Relaxed structures: Pd7Au3

Films of Pd7Au3 were cut with (100) or (110) faces. Each has the bulk's composition, and bare surfaces. Indices refer to the conventional cell of the ordered crystal (C2/m). On the cubic axes of the simpler crystal in which Pd and Au aren't told apart, (100) is of the type {110} and (110) is of the type {511}. The in-plane lattice was held at the bulk's, and all atoms relaxed.

The (100) surface of Pd7Au3 (C2/m), 14.0 Å film, relaxed in r2SCAN (VASP):
20
Lattice="3.9632 0 0 0 5.6196 0 0 0 25.5507" pbc="T T F"
Au 1.982 1.405 6.463
Pd 1.982 4.21 6.539
Pd 0 0.002 7.795
Pd 0 2.811 7.805
Pd 1.982 1.415 9.246
Au 1.982 4.226 9.262
Pd 0 0.02 10.651
Pd 0 2.825 10.652
Au 1.982 1.403 12.056
Pd 1.982 4.239 12.059
Au 0 2.83 13.495
Pd 0 5.612 13.492
Pd 1.982 1.408 14.899
Pd 1.982 4.212 14.899
Au 0 0.006 16.289
Pd 0 2.817 16.305
Pd 1.982 1.421 17.746
Pd 1.982 4.231 17.756
Pd 0 0.022 19.011
Au 0 2.828 19.087

The (100) surface of Pd7Au3 (C2/m), 14.0 Å film, relaxed in PBEsol (VASP):
20
Lattice="3.9294 0 0 0 5.5579 0 0 0 25.5507" pbc="T T F"
Au 1.965 1.39 6.538
Pd 1.965 4.167 6.61
Pd 0 0.002 7.858
Pd 0 2.781 7.864
Pd 1.965 1.396 9.288
Au 1.965 4.176 9.305
Pd 0 0.016 10.677
Pd 0 2.788 10.675
Au 1.965 1.386 12.067
Pd 1.965 4.191 12.069
Au 0 2.8 13.484
Pd 0 5.553 13.481
Pd 1.965 1.398 14.876
Pd 1.965 4.17 14.874
Au 0 0.01 16.245
Pd 0 2.79 16.262
Pd 1.965 1.405 17.687
Pd 1.965 4.183 17.693
Pd 0 0.019 18.941
Au 0 2.796 19.013

The (110) surface of Pd7Au3 (C2/m), 7.6 Å film, relaxed in r2SCAN (VASP):
20
Lattice="5.6196 0.0103 0 -1.3974 7.3326 0 0 0 19.8151" pbc="T T F"
Pd 0.019 6.47 6.606
Pd 2.833 6.519 6.598
Au 0.005 3.799 7.224
Pd 2.794 3.882 7.31
Pd -0.001 1.134 7.936
Au 2.803 1.168 7.852
Pd 1.423 5.746 8.814
Au 4.217 5.749 8.814
Pd 1.406 2.923 9.523
Pd 4.193 2.936 9.52
Pd 1.432 0.308 10.295
Pd 4.22 0.321 10.292
Au 0.011 4.828 11.002
Pd 2.805 4.831 11.001
Pd 0.007 2.1 11.88
Au 2.823 2.077 11.964
Pd 1.434 6.695 12.506
Au 4.223 6.778 12.591
Pd 1.395 4.058 13.217
Pd 4.21 4.106 13.209

The (110) surface of Pd7Au3 (C2/m), 7.6 Å film, relaxed in PBEsol (VASP):
20
Lattice="5.5579 0.0017 0 -1.3931 7.2485 0 0 0 19.8151" pbc="T T F"
Pd 0.005 6.395 6.632
Pd 2.786 6.435 6.625
Au 0.001 3.748 7.249
Pd 2.759 3.823 7.334
Au 2.771 1.142 7.881
Pd -0.003 1.11 7.964
Pd 1.397 5.672 8.82
Au 4.162 5.667 8.819
Pd 1.388 2.892 9.527
Pd 4.148 2.897 9.524
Pd 1.411 0.301 10.291
Pd 4.171 0.306 10.288
Au 0.003 4.78 10.996
Pd 2.769 4.774 10.995
Pd 0.004 2.086 11.851
Au 2.788 2.055 11.934
Pd 1.406 6.623 12.481
Au 4.164 6.698 12.566
Pd 1.38 4.012 13.19
Pd 4.161 4.052 13.183
